Relaxed structures: AuRhTe2

In AuRhTe2, every Au atom was replaced by Ag or In. Each began in the structure of AuRhTe2, and the atoms and the lattice relaxed within its symmetry.

AuRhTe2 (R-3m), relaxed in optB88-vdW (VASP):
{"group": "R-3m", "cell": {"a": 4.008, "c": 23.715}, "sites": [["Au", "3a", 0, 0, 0], ["Rh", "3b", 0, 0, 0.5], ["Te", "6c", 0, 0, 0.1102]]}

AuRhTe2 (R-3m), relaxed in r2SCAN (our DFT code):
{"group": "R-3m", "cell": {"a": 3.997, "c": 23.416}, "sites": [["Au", "3a", 0, 0, 0], ["Rh", "3b", 0, 0, 0.5], ["Te", "6c", 0, 0, 0.1104]]}

AuRhTe2 (R-3m), relaxed in MS1 (VASP):
{"group": "R-3m", "cell": {"a": 4.003, "c": 23.036}, "sites": [["Au", "3a", 0, 0, 0], ["Rh", "3b", 0, 0, 0.5], ["Te", "6c", 0, 0, 0.111]]}

AuRhTe2 (R-3m), relaxed in AM05 (SIESTA):
{"group": "R-3m", "cell": {"a": 3.953, "c": 23.601}, "sites": [["Au", "3a", 0, 0, 0], ["Rh", "3b", 0, 0, 0.5], ["Te", "6c", 0, 0, 0.1104]]}

AgRhTe2 (R-3m), unstable to distortion according to a learned potential, relaxed in r2SCAN (our DFT code):
{"group": "R-3m", "cell": {"a": 3.984, "c": 23.955}, "sites": [["Ag", "3a", 0, 0, 0], ["Rh", "3b", 0, 0, 0.5], ["Te", "6c", 0, 0, 0.111]]}

AgRhTe2 (R-3m), unstable to distortion according to a learned potential, relaxed in MS1 (VASP):
{"group": "R-3m", "cell": {"a": 3.99, "c": 23.572}, "sites": [["Ag", "3a", 0, 0, 0], ["Rh", "3b", 0, 0, 0.5], ["Te", "6c", 0, 0, 0.1117]]}

AgRhTe2 (R-3m), unstable to distortion according to a learned potential, relaxed in AM05 (SIESTA):
{"group": "R-3m", "cell": {"a": 3.941, "c": 23.976}, "sites": [["Ag", "3a", 0, 0, 0], ["Rh", "3b", 0, 0, 0.5], ["Te", "6c", 0, 0, 0.1107]]}

InRhTe2 (R-3m), unstable to distortion according to a learned potential, relaxed in optB88-vdW (VASP):
{"group": "R-3m", "cell": {"a": 3.815, "c": 28.929}, "sites": [["In", "3a", 0, 0, 0], ["Rh", "3b", 0, 0, 0.5], ["Te", "6c", 0, 0, 0.1151]]}

InRhTe2 (R-3m), unstable to distortion according to a learned potential, relaxed in r2SCAN (our DFT code):
{"group": "R-3m", "cell": {"a": 3.807, "c": 28.536}, "sites": [["In", "3a", 0, 0, 0], ["Rh", "3b", 0, 0, 0.5], ["Te", "6c", 0, 0, 0.1155]]}

InRhTe2 (R-3m), unstable to distortion according to a learned potential, relaxed in MS1 (VASP):
{"group": "R-3m", "cell": {"a": 3.806, "c": 28.304}, "sites": [["In", "3a", 0, 0, 0], ["Rh", "3b", 0, 0, 0.5], ["Te", "6c", 0, 0, 0.1164]]}

InRhTe2 (R-3m), unstable to distortion according to a learned potential, relaxed in AM05 (SIESTA):
{"group": "R-3m", "cell": {"a": 3.745, "c": 28.655}, "sites": [["In", "3a", 0, 0, 0], ["Rh", "3b", 0, 0, 0.5], ["Te", "6c", 0, 0, 0.1143]]}

InRhTe2 (R-3m), held on the lattice of AuRhTe2, relaxed in PBEsol (our DFT code):
{"group": "R-3m", "cell": {"a": 3.965, "c": 23.219}, "sites": [["In", "3a", 0, 0, 0], ["Rh", "3b", 0, 0, 0.5], ["Te", "6c", 0, 0, 0.1152]]}

InRhTe2 (R-3m), held on the lattice of AuRhTe2, relaxed in r2SCAN (our DFT code):
{"group": "R-3m", "cell": {"a": 3.998, "c": 23.414}, "sites": [["In", "3a", 0, 0, 0], ["Rh", "3b", 0, 0, 0.5], ["Te", "6c", 0, 0, 0.1149]]}

InRhTe2 (R-3m), held on the lattice of AuRhTe2, relaxed in MS1 (VASP):
{"group": "R-3m", "cell": {"a": 4.003, "c": 23.038}, "sites": [["In", "3a", 0, 0, 0], ["Rh", "3b", 0, 0, 0.5], ["Te", "6c", 0, 0, 0.116]]}

InRhTe2 (R-3m), held on the lattice of AuRhTe2, relaxed in AM05 (SIESTA):
{"group": "R-3m", "cell": {"a": 3.953, "c": 23.604}, "sites": [["In", "3a", 0, 0, 0], ["Rh", "3b", 0, 0, 0.5], ["Te", "6c", 0, 0, 0.1147]]}
